Ba3Mg6Cu2AgIn3 (Fmm2)

This crystal was derived from BaMg2AgIn (I4mm) by replacing 66.7% of the Ag by Cu in an ordered pattern.

Quantum ESPRESSO relaxed the cell in PBEsol, with GBRV 1.5 ultrasoft PBEsol pseudopotentials, cutoffs of 50 Ry for the orbitals and 400 Ry for the density, and Gaussian smearing of 0.1 eV. That geometry also served for r2SCAN (VASP). A copy was also relaxed with the machine-learned potential PET-OMAD-S.

Computing times, on virtual CPUs of a shared Intel Xeon server
Method | k-points | One run
PBEsol (Quantum ESPRESSO) | 6×6×6 | 7.2 min on 16 CPUs
r2SCAN (VASP) | 6×6×6 | not given
PET-OMAD-S | n/a | under 1 s on 1 CPU
One run is the wall time to compute the 15-atom cell from scratch, at fixed geometry with those k-points, plus any analysis of its bands, orbitals and charges, which differs between methods.

The cell's proportions changed by 23% as it relaxed. The density of states is a broadened average over interpolated bands, and can be 20% or more from the value at the Fermi level itself.

{"space_group": "Fmm2 (No. 42)", "abc_angstrom": [6.947, 20.891, 10.889], "angles": [90, 90, 90], "sites": [["Mg", "16e", 0.2567, 0.0876, 0.2606], ["Mg", "8b", 0.25, 0.25, 0.2601], ["Cu", "8c", 0, 0.3305, 0.3708], ["Ag", "4a", 0, 0, 0.3671], ["In", "4a", 0, 0, 0.6174], ["In", "8c", 0, 0.1669, 0.1049], ["Ba", "4a", 0, 0, 0.0133], ["Ba", "8c", 0, 0.3326, 0.0079]]}

At 0 K, PET-OMAD-S finds no imaginary vibration in a supercell of 60 atoms.

Method | Formation energy (eV/atom) | Volume per atom (Å³) | Bulk modulus (GPa) | Density of states within 0.4 eV of E_F (states/eV per atom)
PBEsol | −0.185 | 26.34 | n/a | 0.63
PET-OMAD-S | −0.180 | 26.54 | 36 | n/a
r2SCAN | n/a | n/a | n/a | 0.56

It has no band gap in PBEsol.